WMo2CrN2 (P4mm)

This crystal was modelled from TaMo2CrN2 (P4mm; itself made from TaMoN by substitution) by replacing Ta by W.

The geometry is from PBEsol (VASP, 520 eV cutoff) under symmetry constraints. Single-point runs followed with r2SCAN (Quantum ESPRESSO) and OFR2 (VASP). Values from the machine-learned potential MACE-MPA-0 follow a separate relaxation.

Computing times, on virtual CPUs of a shared AMD EPYC server
Method | k-points | One run
PBEsol (VASP) | 12×12×5 | not given
r2SCAN (Quantum ESPRESSO) | 12×12×5 | 12 min on 12 CPUs
OFR2 (VASP) | 12×12×5 | not given
HSE06 (VASP) | 7×7×3 | not given
MACE-MPA-0 | n/a | under 1 s on 1 CPU
PBEsol+DMFT (w2dynamics) | 18×18×8 | not given
One run is the wall time to compute the 6-atom cell from scratch, at fixed geometry with those k-points, plus any analysis of its bands, orbitals and charges, which differs between methods. DMFT's k-points and times are for primitive cells, which can have fewer atoms, and one run covers its bands and all the iterations of its loop.

OFR2 is an orbital-free form of r2SCAN, made for metals, which takes the density's Laplacian in place of the kinetic energy density. The density of states is a broadened average over interpolated bands, and can be 20% or more from the value at the Fermi level itself. The spins were started parallel, and another order may lie lower.

Tetragonal, P4mm (No. 99), with a = 2.975 Å, c = 7.661 Å
N 1a (0, 0, 0.382), 1b (1/2, 1/2, 0.625)
Cr 1a (0, 0, 0.654)
Mo 1b (1/2, 1/2, 0.886), 1a (0, 0, 0.106)
W 1b (1/2, 1/2, 0.346)

Formation energy (eV/atom): PBEsol gives −0.317, MACE-MPA-0 gives −0.165
Spin moment per atom (μB): PBEsol gives 0.24, r2SCAN gives 0.35, OFR2 gives 0.27
Volume per atom (Å³): PBEsol gives 11.30, MACE-MPA-0 gives 11.42
Bulk modulus (GPa): MACE-MPA-0 gives 295
Density of states at E_F (states/eV per atom): PBEsol gives 0.53, r2SCAN gives 0.41, OFR2 gives 0.41

It has no band gap in PBEsol, and the states at the Fermi level are mainly Cr d and Mo d. Dynamical mean-field theory (PBEsol+DMFT in w2dynamics; U = 5.7 eV and J = 0.7 eV on Cr d; U = 3.7 eV and J = 0.53 eV on Mo d; a static U of 6 eV on N p) describes the paramagnet at 600 K. Such results depend on U and J, and some true Mott insulators stay metals. The paramagnet is a bad metal, in which d electrons of Cr scatter too strongly to form quasiparticles, so it has no mass enhancement. It has unscreened d moments of up to 1.5 μB.

At 0 K, MACE-MPA-0 finds no imaginary vibration in a supercell of 24 atoms.